Relaxed structures: SrPd4Al8

One point defect at a time was put into SrPd4Al8: Al vacancy (10-fold site); Pd-on-Al antisite (10-fold site). The perfect cell has 26 atoms. Its lattice was held, and the atoms relaxed.

SrPd4Al8 (C2/m), relaxed in r2SCAN+rVV10+SOC:
{"group": "C2/m", "cell": {"a": 10.394, "b": 8.882, "c": 5.399, "beta": 121.29}, "sites": [["Al", "4g", 0, 0.3506, 0], ["Al", "4h", 0, 0.2262, 0.5], ["Al", "4i", 0.1493, 0.5, 0.6491], ["Al", "4i", 0.226, 0, 0.7257], ["Pd", "4e", 0.25, 0.25, 0], ["Pd", "4f", 0.25, 0.25, 0.5], ["Sr", "2a", 0, 0, 0]]}

A neutral Al vacancy (10-fold site) in SrPd4Al8 (C2/m), 26-atom cell, relaxed in r2SCAN:
25
Lattice="-4.4501 -4.4501 -2.708 4.4501 -4.4501 -2.708 4.4501 -4.4501 8.1241" pbc="T T T"
Al 1.987 -8.9 -2.708
Al -0.012 -6.909 -2.712
Al -1.354 -4.477 -2.677
Pd 2.213 -11.083 -1.353
Pd 2.197 -6.661 -1.351
Pd -2.237 -2.267 -1.355
Pd 2.223 -2.234 -1.356
Al 3.096 -8.873 -0.031
Al 4.438 -6.442 0.004
Al -0.024 -5.778 -0.009
Al 2.408 -4.45 0
Al -0.024 -3.122 0.009
Pd 2.228 -11.087 1.355
Pd 2.223 -6.666 1.356
Pd 2.197 -2.24 1.351
Al 4.587 -10.202 2.713
Al 2.152 -8.9 2.708
Al 4.587 -7.598 2.703
Al -0.017 -6.804 2.71
Sr 4.404 -4.465 2.793
Al 1.308 -4.426 2.76
Pd 2.228 -6.714 4.061
Al 5.758 -8.925 5.364
Al 4.434 -6.546 5.414
Sr 4.404 -4.435 8.039

A neutral Al vacancy (10-fold site) in SrPd4Al8 (C2/m), 26-atom cell, relaxed in PBEsol:
25
Lattice="-4.4336 -4.4336 -2.6979 4.4336 -4.4336 -2.6979 4.4336 -4.4336 8.0937" pbc="T T T"
Al 1.974 -8.867 -2.698
Al -0.009 -6.877 -2.7
Al -1.352 -4.443 -2.681
Pd 2.214 -2.227 -1.35
Pd 2.207 -11.05 -1.349
Pd 2.195 -6.638 -1.347
Pd -2.227 -2.251 -1.349
Al 3.081 -8.858 -0.017
Al 4.425 -6.424 0.002
Al -0.019 -5.77 0.006
Al 2.411 -4.434 0
Al -0.019 -3.097 -0.006
Pd 2.195 -2.23 1.347
Pd 2.219 -11.052 1.352
Pd 2.214 -6.641 1.35
Al 4.56 -10.175 2.691
Al 2.099 -8.867 2.698
Al 4.56 -7.559 2.705
Al -0.03 -6.864 2.698
Sr 4.399 -4.447 2.745
Al 1.323 -4.434 2.78
Pd 2.219 -6.682 4.044
Al 5.757 -8.867 5.314
Sr 8.832 -8.854 5.349
Al 4.404 -6.437 5.395

A neutral Al vacancy (10-fold site) in SrPd4Al8 (C2/m), 26-atom cell, relaxed in r2SCAN+rVV10+SOC:
25
Lattice="-4.4409 -4.4409 -2.6994 4.4409 -4.4409 -2.6994 4.4409 -4.4409 8.0981" pbc="T T T"
Al 1.982 -8.882 -2.699
Al -0.011 -6.894 -2.703
Al -1.35 -4.464 -2.671
Pd -2.231 -2.258 -1.351
Pd 2.219 -2.229 -1.352
Pd 2.21 -11.065 -1.349
Pd 2.193 -6.647 -1.346
Al 3.091 -8.859 -0.028
Al 4.43 -6.429 0.003
Al -0.023 -5.768 -0.006
Al 2.406 -4.441 0
Al -0.023 -3.114 0.006
Pd 2.193 -2.235 1.346
Pd 2.224 -11.069 1.35
Pd 2.219 -6.653 1.352
Al 4.571 -10.183 2.704
Al 2.136 -8.882 2.699
Al 4.571 -7.581 2.695
Al -0.018 -6.807 2.7
Sr 4.397 -4.455 2.777
Al 1.309 -4.421 2.759
Pd 2.224 -6.695 4.048
Al 5.75 -8.902 5.339
Al 4.423 -6.516 5.398
Sr 4.397 -4.427 8.02

A neutral Pd-on-Al antisite (10-fold site) in SrPd4Al8 (C2/m), 26-atom cell, relaxed in r2SCAN:
26
Lattice="-4.4501 -4.4501 -2.708 4.4501 -4.4501 -2.708 4.4501 -4.4501 8.1241" pbc="T T T"
Al 2.005 -8.9 -2.708
Al -0.015 -6.861 -2.706
Al -1.316 -4.479 -2.705
Pd 2.214 -10.97 -1.363
Pd 2.217 -6.66 -1.351
Pd 2.191 -2.246 -1.358
Pd -2.236 -2.38 -1.345
Al 3.134 -8.872 -0.003
Al 4.435 -6.489 -0.002
Al -0.001 -5.773 0.015
Al 2.39 -4.45 0
Al -0.001 -3.127 -0.015
Pd 2.208 -10.969 1.367
Pd 2.191 -6.654 1.358
Pd 2.217 -2.24 1.351
Al 4.586 -10.224 2.693
Al 2.118 -8.9 2.708
Al 4.586 -7.576 2.723
Al -0.075 -6.967 2.705
Sr 4.421 -4.442 2.726
Al 1.334 -4.473 2.88
Pd 2.208 -6.831 4.049
Al 5.784 -8.878 5.244
Sr 8.871 -8.908 5.398
Al 4.375 -6.384 5.419
Pd 2.46 -4.45 5.416

A neutral Pd-on-Al antisite (10-fold site) in SrPd4Al8 (C2/m), 26-atom cell, relaxed in PBEsol:
26
Lattice="-4.4336 -4.4336 -2.6979 4.4336 -4.4336 -2.6979 4.4336 -4.4336 8.0937" pbc="T T T"
Al 1.976 -8.867 -2.698
Al -0.015 -6.848 -2.696
Al -1.318 -4.46 -2.691
Sr 4.409 -4.442 -2.703
Pd 2.209 -10.934 -1.357
Pd 2.181 -2.235 -1.354
Pd 2.21 -6.637 -1.346
Pd -2.224 -2.367 -1.34
Al 3.116 -8.841 -0.007
Al 4.419 -6.453 -0.002
Al 0 -5.763 0.02
Al 2.399 -4.434 0
Al 0 -3.104 -0.02
Pd 2.21 -2.23 1.346
Pd 2.205 -10.931 1.362
Pd 2.181 -6.632 1.354
Al 4.565 -10.203 2.677
Al 2.092 -8.867 2.698
Al 4.565 -7.531 2.719
Al -0.079 -6.99 2.696
Sr 4.409 -4.425 2.703
Al 1.349 -4.46 2.861
Pd 2.205 -6.803 4.034
Al 5.782 -8.841 5.233
Al 4.354 -6.311 5.398
Pd 2.435 -4.434 5.396

A neutral Pd-on-Al antisite (10-fold site) in SrPd4Al8 (C2/m), 26-atom cell, relaxed in r2SCAN+rVV10+SOC:
26
Lattice="-4.4409 -4.4409 -2.6994 4.4409 -4.4409 -2.6994 4.4409 -4.4409 8.0981" pbc="T T T"
Al 1.996 -8.882 -2.699
Al -0.015 -6.852 -2.696
Al -1.315 -4.47 -2.696
Pd 2.209 -10.951 -1.358
Pd 2.188 -2.239 -1.354
Pd 2.212 -6.646 -1.348
Pd -2.232 -2.372 -1.342
Al 3.126 -8.853 -0.004
Al 4.426 -6.471 -0.003
Al -0.001 -5.763 0.013
Al 2.389 -4.441 0
Al -0.001 -3.119 -0.013
Pd 2.212 -2.236 1.348
Pd 2.204 -10.95 1.362
Pd 2.188 -6.643 1.354
Al 4.573 -10.205 2.685
Al 2.107 -8.882 2.699
Al 4.573 -7.559 2.714
Al -0.073 -6.956 2.696
Sr 4.412 -4.434 2.718
Al 1.333 -4.462 2.865
Pd 2.204 -6.813 4.037
Al 5.774 -8.861 5.233
Sr 8.852 -8.889 5.38
Al 4.368 -6.367 5.402
Pd 2.457 -4.441 5.399
